Relaxed structures from a DFT study of Cl on C's site in C (Fd-3m)

They can include metastable forms and reference structures, such as a clean host or a free molecule. Learned potentials proposed many of the starting structures, and made any amorphous part.

A periodic cell (C127Cl, charge -1, net moment 2 μB), relaxed in DD-RSH-CAM:
128
Lattice="7.1195 -7.1195 0 7.1195 0 7.1195 0 -7.1195 7.1195" pbc="T T T"
C 4.886 -3.994 1.32
C 3.134 -2.243 1.318
C 6.539 -5.639 1.482
C 1.491 -0.593 1.48
C 7.573 -8.468 2.226
C 5.777 -6.671 2.228
C 4.004 -4.898 2.217
C 2.227 -3.121 2.216
C 6.682 -7.564 3.105
C 4.89 -5.797 3.116
C 8.457 -5.789 3.106
C 3.12 -4.006 3.103
C 6.688 -3.998 3.117
C 1.33 -2.238 3.116
C 4.897 -2.23 3.102
C 3.129 -0.439 3.117
C 7.573 -10.229 3.998
C 5.79 -8.455 4.002
C 9.343 -8.454 3.998
C 4.016 -6.671 3.998
C 7.567 -6.677 3.997
C 2.238 -4.888 3.994
C 5.79 -4.901 3.998
C 4.007 -3.119 3.996
C 6.682 -9.345 4.892
C 4.902 -7.565 4.892
C 8.457 -7.565 4.89
C 3.156 -5.777 4.869
C 6.681 -5.789 4.89
C 10.237 -5.791 4.893
C 1.352 -3.971 4.868
C 4.904 -4.014 4.886
C 8.457 -4.01 4.893
C 6.667 -2.269 4.864
C 3.114 -2.224 4.886
C 4.859 -0.462 4.864
C 7.631 -11.953 5.761
C 5.795 -10.237 5.789
C 9.36 -10.218 5.778
C 4.008 -8.45 5.788
C 7.568 -8.454 5.783
C 11.105 -8.472 5.777
C 5.791 -6.676 5.782
C 9.343 -6.679 5.782
C 2.292 -6.613 5.764
C 4.027 -4.885 5.778
C 7.566 -4.901 5.782
C 5.774 -3.139 5.777
C 6.426 -0.706 6.549
C 1.588 -5.542 6.567
C 6.7 -11.122 6.679
C 4.902 -9.345 6.674
C 8.463 -9.339 6.673
C 6.681 -7.566 6.673
C 10.231 -7.572 6.672
C 3.126 -7.547 6.679
C 4.907 -5.784 6.673
C 8.457 -5.789 6.673
C 12.015 -5.81 6.678
C 3.163 -3.965 6.683
C 6.675 -4.016 6.672
C 10.237 -4.011 6.674
C 4.854 -2.273 6.682
C 8.438 -2.233 6.678
Cl 7.543 -13.797 7.142
C 5.775 -12.003 7.574
C 9.427 -11.937 7.565
C 4.008 -10.239 7.562
C 7.575 -10.228 7.567
C 11.126 -10.237 7.564
C 2.242 -8.47 7.575
C 5.791 -8.455 7.564
C 9.345 -8.455 7.567
C 12.825 -8.539 7.56
C 4.016 -6.669 7.567
C 7.567 -6.678 7.567
C 11.119 -6.686 7.565
C 5.79 -4.9 7.567
C 9.344 -4.901 7.564
C 7.559 -3.127 7.565
C 8.473 -11.109 8.455
C 6.683 -9.343 8.455
C 10.237 -9.345 8.46
C 4.905 -7.564 8.454
C 8.458 -7.566 8.459
C 12.004 -7.58 8.452
C 3.137 -5.775 8.455
C 6.68 -5.789 8.458
C 10.234 -5.792 8.454
C 4.902 -4.01 8.46
C 8.455 -4.013 8.453
C 6.667 -2.243 8.452
C 9.359 -13.803 9.347
C 7.562 -12.004 9.35
C 5.787 -10.235 9.337
C 4.01 -8.458 9.336
C 5.79 -6.679 9.35
C 9.344 -6.677 9.35
C 7.568 -4.901 9.35
C 11.136 -12.018 9.355
C 9.347 -10.227 9.355
C 12.908 -10.245 9.353
C 7.567 -8.454 9.35
C 11.118 -8.457 9.353
C 10.241 -11.125 10.24
C 8.456 -9.341 10.245
C 12.017 -9.348 10.239
C 6.678 -7.569 10.241
C 10.233 -7.565 10.245
C 4.905 -5.79 10.244
C 8.459 -5.787 10.241
C 6.682 -4.013 10.244
C 11.117 -13.804 11.117
C 9.345 -12.019 11.122
C 12.915 -12.026 11.143
C 7.559 -10.246 11.117
C 11.127 -10.237 11.134
C 5.775 -8.47 11.111
C 9.337 -8.448 11.145
C 7.566 -6.679 11.138
C 12.024 -11.132 12.024
C 10.235 -9.343 12.023
C 8.439 -7.549 12.045
C 6.697 -5.808 12.043
C 12.838 -13.863 12.873
C 11.127 -12.025 12.908
C 9.34 -10.238 12.907
C 7.501 -8.527 12.876

A periodic cell (C127Cl, charge -2, net moment 1 μB), relaxed in DD-RSH-CAM:
128
Lattice="7.1195 -7.1195 0 7.1195 0 7.1195 0 -7.1195 7.1195" pbc="T T T"
Cl 7.095 -6.672 0.443
C 4.867 -3.965 1.344
C 3.124 -2.236 1.32
C 1.508 -0.592 1.477
C 6.55 -5.53 1.585
C 7.59 -8.456 2.225
C 3.992 -4.883 2.236
C 2.22 -3.115 2.221
C 5.756 -6.607 2.29
C 6.685 -7.539 3.11
C 8.46 -5.773 3.124
C 3.105 -4.003 3.116
C 1.324 -2.231 3.121
C 4.891 -2.219 3.109
C 3.123 -0.43 3.124
C 4.867 -5.773 3.153
C 6.685 -3.964 3.154
C 7.568 -10.234 4.004
C 9.339 -8.451 4.004
C 5.794 -8.445 4
C 4.001 -6.667 4.01
C 7.569 -6.664 4.007
C 2.22 -4.897 4.003
C 5.778 -4.881 4.023
C 3.998 -3.114 4.004
C 6.681 -9.343 4.894
C 4.899 -7.562 4.894
C 8.458 -7.56 4.897
C 3.122 -5.798 4.884
C 6.678 -5.78 4.899
C 10.248 -5.786 4.898
C 1.324 -3.998 4.887
C 4.891 -4.009 4.899
C 8.464 -4.006 4.895
C 6.685 -2.265 4.854
C 3.105 -2.226 4.892
C 4.867 -0.456 4.855
C 7.589 -12.011 5.782
C 5.794 -10.237 5.792
C 9.34 -10.233 5.786
C 4.007 -8.451 5.787
C 7.567 -8.451 5.786
C 11.112 -8.465 5.772
C 2.235 -6.66 5.779
C 5.786 -6.672 5.786
C 9.35 -6.675 5.785
C 4.002 -4.896 5.786
C 7.569 -4.896 5.785
C 5.778 -3.134 5.771
C 6.55 -0.697 6.422
C 1.505 -5.639 6.532
C 6.684 -11.126 6.698
C 4.899 -9.343 6.676
C 8.458 -9.34 6.677
C 3.113 -7.561 6.677
C 6.678 -7.563 6.675
C 10.242 -7.565 6.673
C 4.896 -5.785 6.675
C 8.462 -5.785 6.674
C 12.042 -5.804 6.693
C 3.124 -3.993 6.687
C 6.678 -4.01 6.669
C 10.248 -4.009 6.676
C 4.867 -2.264 6.663
C 8.46 -2.236 6.662
C 9.355 -12.006 7.55
C 12.876 -8.52 7.498
C 5.756 -11.947 7.629
C 4.002 -10.229 7.571
C 7.569 -10.229 7.573
C 11.121 -10.239 7.556
C 2.236 -8.462 7.578
C 5.786 -8.451 7.566
C 9.35 -8.452 7.563
C 4 -6.674 7.564
C 7.568 -6.674 7.564
C 11.134 -6.674 7.563
C 5.786 -4.897 7.561
C 9.35 -4.896 7.564
C 7.569 -3.118 7.554
C 12.042 -7.544 8.434
C 3.113 -5.787 8.45
C 8.458 -4.008 8.45
C 6.685 -2.221 8.429
C 8.46 -11.112 8.465
C 6.678 -9.338 8.458
C 10.248 -9.339 8.451
C 4.896 -7.563 8.452
C 8.462 -7.563 8.453
C 6.678 -5.785 8.453
C 10.242 -5.783 8.454
C 4.899 -4.005 8.451
C 9.355 -13.808 9.349
C 11.126 -12.016 9.341
C 9.355 -10.226 9.342
C 12.914 -10.231 9.335
C 4.002 -8.452 9.341
C 7.569 -8.452 9.342
C 11.141 -8.445 9.334
C 5.786 -6.676 9.341
C 9.35 -6.673 9.342
C 7.567 -4.896 9.341
C 7.565 -11.941 9.416
C 5.778 -10.214 9.356
C 10.245 -11.122 10.234
C 8.463 -9.342 10.232
C 12.029 -9.338 10.227
C 6.678 -7.568 10.228
C 10.248 -7.562 10.229
C 4.899 -5.786 10.233
C 8.458 -5.788 10.231
C 6.681 -4.005 10.233
C 11.121 -13.8 11.117
C 9.354 -12.015 11.13
C 12.913 -12.022 11.127
C 7.563 -10.234 11.123
C 11.137 -10.233 11.123
C 5.778 -8.467 11.104
C 9.354 -8.452 11.117
C 7.569 -6.684 11.12
C 12.028 -11.129 12.019
C 10.245 -9.345 12.012
C 8.459 -7.576 12.003
C 6.684 -5.809 12.017
C 12.876 -13.86 12.837
C 7.565 -8.527 12.831
C 11.141 -12.023 12.912
C 9.355 -10.242 12.904

A periodic cell (C127Cl, charge -3), relaxed in DD-RSH-CAM:
128
Lattice="7.1195 -7.1195 0 7.1195 0 7.1195 0 -7.1195 7.1195" pbc="T T T"
Cl 7.043 -6.677 0.446
C 4.867 -3.963 1.343
C 3.125 -2.236 1.314
C 1.54 -0.61 1.496
C 6.527 -5.525 1.592
C 7.6 -8.45 2.218
C 3.991 -4.881 2.237
C 2.221 -3.113 2.22
C 5.749 -6.605 2.294
C 6.685 -7.537 3.106
C 8.46 -5.775 3.117
C 3.102 -4.002 3.116
C 1.318 -2.228 3.116
C 4.891 -2.218 3.109
C 3.126 -0.426 3.124
C 4.865 -5.774 3.155
C 6.685 -3.965 3.153
C 7.569 -10.234 4.003
C 9.339 -8.45 4
C 5.798 -8.443 3.998
C 4.004 -6.67 4.008
C 7.569 -6.664 4.006
C 2.22 -4.897 4.006
C 5.777 -4.881 4.023
C 3.997 -3.114 4.003
C 6.682 -9.345 4.893
C 4.9 -7.564 4.892
C 8.459 -7.561 4.895
C 3.124 -5.803 4.883
C 6.678 -5.779 4.899
C 10.246 -5.786 4.898
C 1.318 -4.001 4.89
C 4.891 -4.009 4.899
C 8.464 -4.008 4.894
C 6.685 -2.263 4.856
C 3.102 -2.226 4.891
C 4.866 -0.454 4.853
C 7.601 -12.018 5.789
C 5.796 -10.239 5.794
C 9.34 -10.235 5.787
C 4.008 -8.45 5.788
C 7.568 -8.452 5.785
C 11.11 -8.467 5.77
C 2.239 -6.653 5.781
C 5.787 -6.673 5.785
C 9.35 -6.676 5.785
C 4.003 -4.898 5.787
C 7.569 -4.895 5.785
C 5.777 -3.134 5.772
C 6.526 -0.704 6.416
C 1.543 -5.617 6.511
C 6.684 -11.13 6.7
C 4.901 -9.345 6.675
C 8.459 -9.342 6.676
C 3.114 -7.564 6.676
C 6.678 -7.564 6.674
C 10.243 -7.565 6.672
C 4.898 -5.786 6.675
C 8.463 -5.785 6.674
C 12.044 -5.804 6.694
C 3.128 -3.991 6.691
C 6.678 -4.01 6.67
C 10.247 -4.008 6.676
C 4.866 -2.264 6.665
C 8.463 -2.23 6.662
C 9.36 -12.008 7.542
C 12.869 -8.523 7.498
C 5.75 -11.944 7.631
C 4.005 -10.231 7.57
C 7.569 -10.231 7.573
C 11.125 -10.235 7.557
C 2.237 -8.457 7.584
C 5.787 -8.451 7.566
C 9.35 -8.453 7.561
C 4.002 -6.674 7.564
C 7.569 -6.675 7.564
C 11.133 -6.674 7.564
C 5.786 -4.896 7.562
C 9.349 -4.895 7.566
C 7.569 -3.116 7.553
C 12.044 -7.543 8.434
C 8.459 -4.005 8.45
C 6.683 -2.22 8.428
C 8.461 -11.119 8.463
C 6.679 -9.339 8.458
C 10.246 -9.339 8.451
C 4.897 -7.562 8.452
C 8.463 -7.564 8.454
C 3.113 -5.784 8.452
C 6.679 -5.783 8.453
C 10.243 -5.783 8.455
C 4.9 -4.003 8.453
C 9.359 -13.815 9.346
C 11.127 -12.017 9.339
C 9.354 -10.23 9.341
C 12.914 -10.228 9.335
C 4.001 -8.452 9.339
C 7.568 -8.452 9.342
C 11.136 -8.446 9.335
C 5.787 -6.675 9.341
C 9.35 -6.672 9.342
C 7.569 -4.896 9.343
C 7.564 -11.946 9.41
C 5.777 -10.213 9.356
C 10.246 -11.122 10.235
C 8.465 -9.341 10.23
C 12.027 -9.337 10.228
C 6.677 -7.568 10.229
C 10.246 -7.562 10.23
C 4.899 -5.785 10.235
C 8.459 -5.788 10.233
C 6.681 -4.004 10.234
C 11.124 -13.799 11.12
C 9.353 -12.017 11.126
C 12.915 -12.024 11.129
C 7.564 -10.233 11.124
C 11.138 -10.234 11.123
C 5.778 -8.467 11.104
C 9.353 -8.452 11.12
C 7.569 -6.684 11.122
C 12.028 -11.13 12.02
C 10.246 -9.345 12.012
C 8.461 -7.574 12.01
C 6.684 -5.81 12.02
C 12.869 -13.861 12.834
C 7.564 -8.521 12.838
C 11.136 -12.021 12.912
C 9.354 -10.24 12.904

A periodic cell (C127Cl, charge -1), relaxed in DD-RSH-CAM:
128
Lattice="7.1195 -7.1195 0 7.1195 0 7.1195 0 -7.1195 7.1195" pbc="T T T"
C 4.883 -3.993 1.322
C 3.121 -2.229 1.318
C 1.376 -0.491 1.325
C 6.534 -5.624 1.521
C 7.542 -8.446 2.196
C 5.77 -6.649 2.238
C 4.001 -4.896 2.22
C 2.223 -3.114 2.212
C 6.671 -7.554 3.102
C 4.88 -5.799 3.122
C 8.446 -5.777 3.102
C 3.117 -4.002 3.103
C 6.69 -3.984 3.128
C 1.33 -2.218 3.094
C 4.893 -2.226 3.102
C 3.106 -0.439 3.092
C 7.57 -10.225 3.994
C 5.79 -8.455 4.001
C 9.337 -8.449 3.987
C 4.011 -6.67 4.001
C 7.564 -6.674 3.993
C 2.238 -4.888 3.995
C 5.787 -4.896 4
C 4.005 -3.116 3.995
C 6.682 -9.346 4.894
C 4.903 -7.565 4.89
C 8.454 -7.563 4.885
C 3.159 -5.776 4.867
C 6.679 -5.786 4.888
C 10.237 -5.791 4.894
C 1.355 -3.98 4.876
C 4.903 -4.013 4.886
C 8.456 -4.012 4.891
C 6.669 -2.271 4.864
C 3.111 -2.221 4.88
C 4.869 -0.465 4.872
C 7.629 -11.977 5.789
C 5.8 -10.244 5.794
C 9.359 -10.216 5.778
C 4.017 -8.456 5.783
C 7.569 -8.454 5.782
C 11.105 -8.471 5.777
C 5.792 -6.676 5.781
C 9.343 -6.68 5.782
C 2.306 -6.617 5.757
C 4.028 -4.883 5.777
C 7.566 -4.903 5.78
C 5.772 -3.14 5.776
C 1.613 -5.569 6.597
C 6.461 -0.733 6.588
C 6.702 -11.134 6.693
C 4.905 -9.348 6.675
C 8.462 -9.34 6.674
C 3.138 -7.551 6.666
C 6.681 -7.565 6.673
C 10.232 -7.571 6.673
C 4.909 -5.783 6.671
C 8.457 -5.79 6.672
C 12.029 -5.813 6.693
C 3.164 -3.96 6.681
C 6.674 -4.019 6.67
C 10.24 -4.014 6.675
C 4.851 -2.275 6.68
C 8.444 -2.249 6.665
Cl 0.506 -6.751 7.173
C 2.238 -8.47 7.543
C 5.783 -12.009 7.6
C 9.436 -11.926 7.57
C 4 -10.231 7.562
C 7.577 -10.231 7.572
C 11.126 -10.236 7.565
C 12.816 -8.55 7.567
C 5.792 -8.456 7.564
C 9.345 -8.455 7.568
C 4.02 -6.669 7.563
C 7.568 -6.679 7.566
C 11.122 -6.688 7.569
C 5.79 -4.901 7.567
C 9.345 -4.903 7.564
C 7.559 -3.132 7.562
C 6.656 -2.253 8.45
C 8.472 -11.107 8.463
C 6.682 -9.342 8.457
C 10.237 -9.344 8.462
C 4.904 -7.563 8.452
C 8.458 -7.567 8.459
C 12.004 -7.579 8.459
C 3.142 -5.765 8.451
C 6.681 -5.79 8.459
C 10.234 -5.791 8.456
C 4.902 -4.011 8.46
C 8.454 -4.014 8.452
C 9.331 -13.772 9.315
C 5.785 -10.231 9.341
C 4.002 -8.453 9.33
C 9.345 -6.678 9.35
C 7.542 -11.993 9.362
C 11.139 -12.016 9.358
C 12.905 -10.251 9.357
C 9.346 -10.226 9.357
C 7.567 -8.456 9.35
C 11.119 -8.456 9.355
C 5.792 -6.68 9.351
C 7.569 -4.903 9.351
C 10.242 -11.125 10.242
C 12.017 -9.35 10.241
C 8.457 -9.341 10.246
C 6.68 -7.57 10.242
C 10.234 -7.566 10.245
C 4.908 -5.791 10.247
C 8.461 -5.789 10.242
C 6.682 -4.018 10.247
C 11.113 -13.802 11.111
C 9.345 -12.02 11.122
C 7.557 -10.239 11.123
C 11.131 -10.242 11.136
C 5.777 -8.47 11.113
C 9.342 -8.453 11.139
C 7.573 -6.685 11.138
C 12.921 -12.032 11.153
C 12.028 -11.137 12.029
C 10.239 -9.348 12.02
C 8.448 -7.558 12.037
C 6.709 -5.82 12.056
C 12.864 -13.863 12.903
C 11.136 -12.031 12.913
C 9.345 -10.249 12.902
C 7.511 -8.539 12.875
